Relaxed structures: ZrO2

One point defect at a time was put into ZrO2: O vacancy (3-fold site); Zr vacancy. The perfect cell has 24 atoms. Its lattice was held, and the atoms relaxed.

ZrO2 (P21/c), relaxed in PBE (VASP):
{"group": "P2_1/c", "cell": {"a": 5.192, "b": 5.245, "c": 5.38, "beta": 99.66}, "sites": [["O", "4e", 0.0653, 0.6731, 0.3496], ["O", "4e", 0.4509, 0.2432, 0.4758], ["Zr", "4e", 0.2758, 0.5435, 0.71]]}

A neutral O vacancy (3-fold site) in ZrO2 (P21/c), 24-atom cell, relaxed in PBE (VASP):
23
Lattice="4.3003 0 5.2946 -5.1916 5.2446 0.0109 -5.1916 -5.2446 0.0109" pbc="T T T"
O -2.449 1.357 0.114
O -7.561 1.336 0.151
O -5.654 -0.9 0.782
O -0.468 -0.904 0.782
Zr -9.145 0.231 1.14
Zr -3.955 0.213 1.135
Zr -1.678 -2.39 1.531
Zr -1.701 2.854 1.54
O -5.204 -3.573 1.924
O -5.151 1.708 1.858
O -3.259 -1.298 2.512
O -3.259 3.967 2.518
O -2.813 -3.971 2.792
O -2.771 1.295 2.812
O -0.875 -1.663 3.428
O -0.914 3.523 3.461
Zr -4.393 -2.864 3.788
Zr -4.381 2.391 3.776
Zr -2.133 -0.231 4.192
Zr 3.051 -0.233 4.178
O -5.641 0.948 4.538
O 1.491 -1.361 5.158
O -3.714 -1.344 5.179
